Relaxed structures: CoNiCu

In CoNiCu, every Co atom was replaced by Ru, Rh or Ir. Each began in the structure of CoNiCu, and the atoms and the lattice relaxed within its symmetry.

RhNiCu (P3m1), spin-polarized, relaxed in PBE (GPAW):
{"group": "P3m1", "cell": {"a": 2.632, "c": 6.302}, "sites": [["Cu", "1b", "1/3", "2/3", 0.3427], ["Ni", "1c", "2/3", "1/3", 0.6638], ["Rh", "1a", 0, 0, 0.9936]]}

RuNiCu (P3m1), held on the lattice of CoNiCu, relaxed in PBE (GPAW):
{"group": "P3m1", "cell": {"a": 2.507, "c": 6.214}, "sites": [["Cu", "1b", "1/3", "2/3", 0.343], ["Ni", "1c", "2/3", "1/3", 0.665], ["Ru", "1a", 0, 0, 0.992]]}
